Relaxed structures: Sn7Ge3Si4

In Sn7Ge3Si4, one Sn atom in 21 (site 3 of 7) was replaced by Al or Bi. All runs used one cell of 42 atoms, in which the atoms and the lattice relaxed.

Sn7Ge3Si4 (Cm), relaxed in r2SCAN:
{"group": "Cm", "cell": {"a": 7.406, "b": 4.271, "c": 24.894, "beta": 95.7}, "sites": [["Ge", "2a", 0.0388, 0, 0.1159], ["Ge", "2a", 0.3893, 0.5, 0.6681], ["Ge", "2a", 0.4605, 0, 0.3813], ["Si", "2a", 0.0711, 0, 0.2133], ["Si", "2a", 0.2133, 0, 0.6406], ["Si", "2a", 0.2844, 0.5, 0.3536], ["Si", "2a", 0.3626, 0, 0.0879], ["Sn", "2a", 0.1075, 0.5, 0.8227], ["Sn", "2a", 0.1454, 0.5, 0.9357], ["Sn", "2a", 0.1788, 0, 0.536], ["Sn", "2a", 0.2495, 0.5, 0.2481], ["Sn", "2a", 0.3281, 0, 0.9833], ["Sn", "2a", 0.4248, 0.5, 0.7752], ["Sn", "2a", 0.496, 0, 0.4883]]}

Sn7Ge3Si4 (Cm), relaxed in PBEsol:
{"group": "Cm", "cell": {"a": 7.365, "b": 4.249, "c": 24.876, "beta": 95.64}, "sites": [["Ge", "2a", 0.0387, 0, 0.1161], ["Ge", "2a", 0.389, 0.5, 0.6674], ["Ge", "2a", 0.4601, 0, 0.3807], ["Si", "2a", 0.071, 0, 0.2135], ["Si", "2a", 0.2135, 0, 0.6406], ["Si", "2a", 0.2843, 0.5, 0.3536], ["Si", "2a", 0.363, 0, 0.0887], ["Sn", "2a", 0.1075, 0.5, 0.8231], ["Sn", "2a", 0.1457, 0.5, 0.9357], ["Sn", "2a", 0.1789, 0, 0.5363], ["Sn", "2a", 0.2494, 0.5, 0.2484], ["Sn", "2a", 0.3286, 0, 0.9843], ["Sn", "2a", 0.4244, 0.5, 0.7743], ["Sn", "2a", 0.4959, 0, 0.4875]]}

Al substituting for Sn (site 3 of 7) in Sn7Ge3Si4 (Cm), 1 in 21, relaxed in r2SCAN:
42
Lattice="0.0023 -7.3546 0 -6.3727 3.6793 -0.0001 2.1239 -1.2263 -24.7808" pbc="T T T"
Sn -2.124 -3.68 -24.383
Sn -4.246 0.004 -24.383
Sn -0.004 0.003 -24.382
Sn -4.247 -2.45 -23.18
Sn 0.001 -2.452 -23.18
Sn -2.125 1.227 -23.167
Sn 0.001 -2.452 -20.391
Sn -4.247 -2.45 -20.391
Sn -2.125 1.227 -20.375
Sn 0.008 -4.901 -19.176
Sn -2.122 -1.232 -19.176
Sn -4.253 2.456 -19.176
Ge 0.003 -4.903 -16.524
Ge -2.123 -1.226 -16.524
Ge -4.249 2.453 -16.524
Si -2.122 -3.68 -15.823
Si -4.245 0.003 -15.823
Si -0.002 0.001 -15.822
Sn -2.124 -3.826 -13.237
Sn -4.119 0.077 -13.237
Sn -0.131 0.075 -13.237
Sn -4.247 -2.45 -12.134
Sn 0.001 -2.452 -12.134
Al -2.124 1.226 -12.011
Ge -4.247 -2.45 -9.479
Ge 0.001 -2.451 -9.479
Ge -2.125 1.227 -9.528
Si -0.01 -4.91 -8.792
Si -2.123 -1.212 -8.792
Si -4.237 2.446 -8.792
Sn 0.002 -4.903 -6.181
Sn -2.124 -1.226 -6.181
Sn -4.249 2.453 -6.18
Si -2.122 -3.677 -5.306
Si -4.247 0.001 -5.306
Si 0 0 -5.306
Ge -2.123 -3.677 -2.896
Ge -4.248 0.001 -2.896
Ge -0.001 0.001 -2.896
Si -4.247 -2.451 -2.194
Si 0.001 -2.451 -2.194
Si -2.125 1.227 -2.193

Al substituting for Sn (site 3 of 7) in Sn7Ge3Si4 (Cm), 1 in 21, relaxed in PBEsol:
42
Lattice="0.0082 -7.3078 0.0009 -6.3411 3.661 -0.0018 2.1083 -1.2172 -24.7959" pbc="T T T"
Sn -2.117 -3.652 -24.428
Sn -4.228 0.013 -24.429
Sn -0.015 0.008 -24.425
Sn -4.227 -2.427 -23.2
Sn -0.003 -2.433 -23.199
Sn -2.12 1.224 -23.179
Sn -4.224 -2.429 -20.416
Sn 0 -2.435 -20.415
Sn -2.117 1.222 -20.392
Sn 0.014 -4.868 -19.167
Sn -2.11 -1.225 -19.168
Sn -4.235 2.445 -19.169
Ge 0.002 -4.87 -16.52
Ge -2.114 -1.214 -16.521
Ge -4.231 2.443 -16.522
Si -2.11 -3.653 -15.835
Si -4.224 0.008 -15.836
Si -0.005 0.003 -15.834
Sn -2.115 -3.812 -13.257
Sn -4.09 0.091 -13.258
Sn -0.147 0.085 -13.257
Sn -4.224 -2.429 -12.129
Sn 0 -2.435 -12.128
Al -2.115 1.221 -11.974
Ge -4.224 -2.43 -9.477
Ge 0 -2.435 -9.476
Ge -2.116 1.222 -9.5
Si -0.004 -4.876 -8.792
Si -2.112 -1.205 -8.792
Si -4.22 2.436 -8.793
Sn 0.006 -4.869 -6.189
Sn -2.113 -1.217 -6.19
Sn -4.232 2.443 -6.189
Si -2.108 -3.653 -5.311
Si -4.224 0.005 -5.312
Si -0.002 0.001 -5.311
Ge -2.109 -3.652 -2.902
Ge -4.225 0.006 -2.903
Ge -0.003 0.002 -2.902
Si -4.222 -2.432 -2.216
Si 0.003 -2.435 -2.215
Si -2.115 1.221 -2.213

Bi substituting for Sn (site 3 of 7) in Sn7Ge3Si4 (Cm), 1 in 21, relaxed in r2SCAN:
42
Lattice="0.0039 -7.426 -0.0007 -6.4369 3.7164 0.0014 2.1495 -1.241 -24.8087" pbc="T T T"
Sn -2.141 -3.711 -24.389
Sn -4.29 0 -24.388
Sn 0.004 -0.002 -24.388
Sn -4.285 -2.475 -23.223
Sn 0.004 -2.477 -23.223
Sn -2.143 1.237 -23.231
Sn -4.286 -2.475 -20.421
Sn 0.004 -2.477 -20.422
Sn -2.143 1.237 -20.43
Sn 0.005 -4.955 -19.263
Sn -2.14 -1.236 -19.262
Sn -4.284 2.473 -19.262
Ge 0.007 -4.952 -16.608
Ge -2.141 -1.24 -16.607
Ge -4.289 2.476 -16.607
Si -2.14 -3.72 -15.947
Si -4.281 0.004 -15.946
Si -0.001 0.001 -15.948
Sn -2.142 -3.624 -13.352
Sn -4.365 -0.042 -13.352
Sn 0.076 -0.044 -13.353
Sn -4.287 -2.475 -12.077
Sn 0.004 -2.476 -12.077
Bi -2.144 1.238 -12.115
Ge -4.287 -2.474 -9.414
Ge 0.003 -2.476 -9.415
Ge -2.144 1.238 -9.324
Si 0.019 -4.944 -8.745
Si -2.142 -1.254 -8.745
Si -4.303 2.484 -8.745
Sn 0.003 -4.95 -6.129
Sn -2.145 -1.237 -6.128
Sn -4.292 2.478 -6.128
Si -2.143 -3.713 -5.275
Si -4.289 0.003 -5.274
Si -0.001 0 -5.275
Ge -2.143 -3.712 -2.858
Ge -4.289 0.002 -2.857
Ge 0.001 0 -2.858
Si -4.288 -2.473 -2.171
Si 0.002 -2.476 -2.172
Si -2.144 1.238 -2.17

Bi substituting for Sn (site 3 of 7) in Sn7Ge3Si4 (Cm), 1 in 21, relaxed in PBEsol:
42
Lattice="0.0061 -7.3845 -0.0018 -6.4044 3.6976 0.0037 2.1453 -1.2386 -24.7749" pbc="T T T"
Sn -2.123 -3.692 -24.382
Sn -4.262 -0.003 -24.38
Sn 0.012 -0.007 -24.382
Sn -4.255 -2.464 -23.187
Sn 0.013 -2.468 -23.189
Sn -2.124 1.226 -23.199
Sn -4.256 -2.463 -20.399
Sn 0.011 -2.467 -20.4
Sn -2.125 1.227 -20.411
Sn 0.013 -4.932 -19.215
Sn -2.12 -1.232 -19.213
Sn -4.253 2.455 -19.212
Ge 0.014 -4.925 -16.562
Ge -2.126 -1.237 -16.56
Ge -4.265 2.463 -16.56
Si -2.124 -3.702 -15.921
Si -4.254 0.003 -15.919
Si 0.002 -0.001 -15.923
Sn -2.128 -3.602 -13.335
Sn -4.343 -0.044 -13.334
Sn 0.081 -0.047 -13.337
Bi -2.129 1.229 -12.084
Sn -4.26 -2.461 -12.042
Sn 0.008 -2.464 -12.044
Ge -4.263 -2.459 -9.385
Ge 0.004 -2.463 -9.387
Ge -2.133 1.231 -9.297
Si 0.021 -4.918 -8.733
Si -2.129 -1.246 -8.732
Si -4.279 2.47 -8.73
Sn 0.003 -4.923 -6.126
Sn -2.134 -1.228 -6.124
Sn -4.27 2.465 -6.123
Si -2.13 -3.692 -5.274
Si -4.266 0.004 -5.272
Si 0 0 -5.274
Ge -2.129 -3.692 -2.86
Ge -4.266 0.002 -2.858
Ge 0.002 -0.001 -2.86
Si -4.262 -2.459 -2.192
Si 0.005 -2.464 -2.193
Si -2.13 1.23 -2.192
